Magnetic moments of Cs3MnF7 (P4/mbm)

The starting structure is Materials Project mp-17040.

VASP relaxed the atoms and the lattice in PBE+U, with PBE PAW potentials (F, Mn_pv, Cs_sv), a 520 eV cutoff, Gaussian smearing of 0.05 eV, U = 3.9 eV on Mn d and 3×3×4 k-points along the computed cell's own vectors. r2SCAN was run once at that geometry, with no U, from the same starting spins. The spins are collinear and spin–orbit coupling is left out, so no moment has an orbital part. An atom's moment is the part within a sphere round it, so the atoms' moments needn't add up to the cell's. In a test, such moments on V to Ni lay typically 0.2 to 0.4 μB from measured ordered moments. In a test, a search of spin orders like the one below ended with antiparallel spins for three in four known antiferromagnets, and with parallel ones for seven in eight ferromagnets.

Computing times, on virtual CPUs of a shared server
Method | k-points | Work | Runs | Total CPU time
PBE+U (VASP) | 3×3×4 | 1 cell of 22 atoms, relaxed | 3 | 68 min
r2SCAN (VASP) | 3×3×4 | 1 cell of 22 atoms, fixed geometry | 1 | 78 min
A total includes any relaxation, mostly from another method's geometry, and further runs for band edges, spin states, other properties or references, whose cells and meshes can differ.

The PBE+U formation energy is against the pure elements, each relaxed by the same method but with no U on Mn. It includes the fitted corrections of Wang et al. (2021) that the Materials Project uses: −0.462 eV for each F and −1.668 eV for each Mn. In a test on known compounds, such values lay typically 0.05 eV per atom from measured enthalpies, and over 0.18 in one case of ten. It doesn't show whether the crystal is stable against other compounds.

The crystal is tetragonal (P4/mbm). Its 22-atom cell in fractional coordinates:
a, b, c = 8.574, 8.574, 6.314 Å; α, β, γ = 90°, 90°, 90°
F 0.3932 0.8932 0.7911
F 0.6068 0.1068 0.7911
F 0.1068 0.3932 0.7911
F 0.8932 0.6068 0.7911
F 0.3932 0.8932 0.2089
F 0.8932 0.6068 0.2089
F 0.1068 0.3932 0.2089
F 0.6068 0.1068 0.2089
F 0 0 0.5
F 0.5 0.5 0.5
F 0.8477 0.3477 0
F 0.3477 0.1523 0
F 0.6523 0.8477 0
F 0.1523 0.6523 0
Mn 0 0.5 0
Mn 0.5 0 0
Cs 0.1937 0.6937 0.5
Cs 0.6937 0.8063 0.5
Cs 0.3063 0.1937 0.5
Cs 0.8063 0.3063 0.5
Cs 0.5 0.5 0
Cs 0 0 0

Spin moments in μB, in the same order of atoms:
PBE+U: 0.00 0.00 0.00 0.00 0.00 0.00 0.00 0.00 0.00 0.00 0.00 0.00 0.00 0.00 2.97 2.97 0.00 0.00 0.00 0.00 0.00 0.00
r2SCAN: 0.02 0.02 0.02 0.02 0.02 0.02 0.02 0.02 0.00 0.00 0.02 0.02 0.02 0.02 2.82 2.82 0.00 0.00 0.00 0.00 0.00 0.00

Net spin moment of the 22-atom cell: PBE+U gives 6.00 μB, r2SCAN gives 6.00 μB
Formation energy: PBE+U gives −2.921 eV/atom
Volume: PBE+U gives 21.10 Å³ per atom

In PBE+U the state given has parallel spins, and a gap at the computed k-points. Its spins started with sizes of 5 μB on Mn. The crystal was first relaxed from a start with parallel spins, and one other pattern of signs was then tried at that geometry. The first state is the one given. The other had antiparallel spins that cancel, and lay within 1 meV per atom of Mn of it, above or below. So small a difference leaves the true order open. The relaxation kept the symmetry of the atoms and their starting spins. Any distortions of under 0.02 Å were then averaged out.

The measured lattice constant a is 8.369 Å (Hofmann and Hoppe, 1979), while PBE+U gives 8.574 Å. The measured lattice constant c is 6.233 Å (Hofmann and Hoppe, 1979), while PBE+U gives 6.314 Å.